Relaxed structures: RuGaF6

One point defect at a time was put into RuGaF6: Ga-on-Ru antisite; F interstitial; Li interstitial. The perfect cell has 32 atoms. Its lattice was held, and the atoms relaxed.

A neutral Ga-on-Ru antisite in RuGaF6 (R-3), 32-atom cell, spin-polarized, relaxed in r2SCAN:
{"group": "R-3", "cell": {"a": 9.908, "c": 13.437}, "sites": [["F", "18f", 0.0004, 0.6816, 0.7429], ["F", "18f", 0.0076, 0.8232, 0.2511], ["F", "18f", 0.0086, 0.8481, 0.9187], ["F", "18f", 0.0266, 0.1685, 0.4184], ["Ga", "3a", 0, 0, 0], ["Ga", "3b", 0, 0, 0.5], ["Ga", "9e", 0, 0.5, 0], ["Ru", "9d", 0, 0.5, 0.5]]}

A neutral Ga-on-Ru antisite in RuGaF6 (R-3), 32-atom cell, spin-polarized, relaxed in PBEsol:
{"group": "R-3", "cell": {"a": 9.955, "c": 13.422}, "sites": [["F", "18f", 0.0013, 0.6832, 0.7437], ["F", "18f", 0.0054, 0.821, 0.2513], ["F", "18f", 0.0112, 0.8487, 0.9187], ["F", "18f", 0.0265, 0.1684, 0.4183], ["Ga", "3a", 0, 0, 0], ["Ga", "3b", 0, 0, 0.5], ["Ga", "9e", 0, 0.5, 0], ["Ru", "9d", 0, 0.5, 0.5]]}

A neutral F interstitial in RuGaF6 (R-3), 32-atom cell, spin-polarized, relaxed in r2SCAN:
33
Lattice="-4.954 2.8602 -4.4789 0 5.7204 4.4789 4.954 2.8602 -4.4789" pbc="T T T"
F -0.835 4.125 -5.639
F 1.785 5.822 -5.59
Ga 0.038 2.881 -4.507
Ga -2.365 7.002 -4.392
F -0.461 6.244 -4.221
F 3.494 5.909 -3.672
F -1.547 2.816 -3.47
F -1.776 8.547 -3.539
F 3.385 2.749 -3.428
F -4.292 4.232 -3.415
F 0.845 10.192 -3.407
F 0.686 4.213 -3.338
F 1.306 7.057 -2.986
F -2.044 5.922 -2.737
Ru -0.085 5.781 -2.353
Ru -2.459 1.491 -2.285
F 3.585 4.591 -1.484
F -0.819 1.35 -1.157
F -0.991 4.442 -1.225
F -0.673 7.276 -1.167
F 4.188 7.311 -1.173
F 1.294 5.486 -1.076
F -3.396 8.642 -1.136
F 1.85 2.789 -0.953
F 1.607 8.773 -1.049
F -3.702 5.544 -0.836
Ga -2.502 4.358 -0.032
F -1.753 5.786 0.958
F 0.941 4.246 1.075
F 0.861 7.287 1.052
Ru -0.06 2.926 2.167
Ru 2.486 7.12 2.199
Ga -0.016 5.748 4.432

A neutral F interstitial in RuGaF6 (R-3), 32-atom cell, spin-polarized, relaxed in PBEsol:
33
Lattice="-4.9774 2.8737 -4.4741 0 5.7474 4.4741 4.9774 2.8737 -4.4741" pbc="T T T"
F -0.856 4.148 -5.635
F 1.8 5.832 -5.587
Ga 0.035 2.896 -4.503
Ga -2.351 7.019 -4.37
F -0.469 6.294 -4.214
F 3.535 5.945 -3.67
F -1.568 2.812 -3.462
F -1.807 8.615 -3.528
F 3.397 2.749 -3.433
F -4.325 4.27 -3.407
F 0.866 10.247 -3.408
F 0.678 4.237 -3.336
F 1.325 7.064 -2.977
F -2.045 5.95 -2.714
Ru -2.477 1.5 -2.286
Ru -0.075 5.801 -2.337
F 3.613 4.628 -1.493
F -0.851 1.355 -1.159
F -0.996 4.464 -1.219
F -0.663 7.306 -1.164
F 4.221 7.333 -1.19
F 1.299 5.493 -1.06
F -3.41 8.704 -1.134
F 1.618 8.83 -1.062
F 1.88 2.79 -0.97
F -3.749 5.567 -0.841
Ga -2.52 4.379 -0.038
F -1.787 5.833 0.957
F 0.948 4.237 1.082
F 0.882 7.324 1.055
Ru -0.06 2.94 2.161
Ru 2.499 7.158 2.195
Ga -0.018 5.779 4.422

A neutral Li interstitial in RuGaF6 (R-3), 32-atom cell, spin-polarized, relaxed in PBEsol:
{"group": "R3", "cell": {"a": 9.955, "c": 13.422}, "sites": [["F", "9b", 0.0052, 0.8438, 0.9176], ["F", "9b", 0.0084, 0.8281, 0.252], ["F", "9b", 0.0133, 0.3463, 0.9201], ["F", "9b", 0.0155, 0.6711, 0.4118], ["F", "9b", 0.0155, 0.1715, 0.4131], ["F", "9b", 0.1533, 0.0092, 0.0847], ["F", "9b", 0.1591, 0.4899, 0.4136], ["F", "9b", 0.173, 0.1555, 0.5838], ["Ga", "3a", 0, 0, 0.9915], ["Ga", "9b", 0.1657, 0.3379, 0.3344], ["Li", "3a", 0, 0, 0.1989], ["Ru", "3a", 0, 0, 0.4991], ["Ru", "9b", 0.0015, 0.5028, 0.499]]}
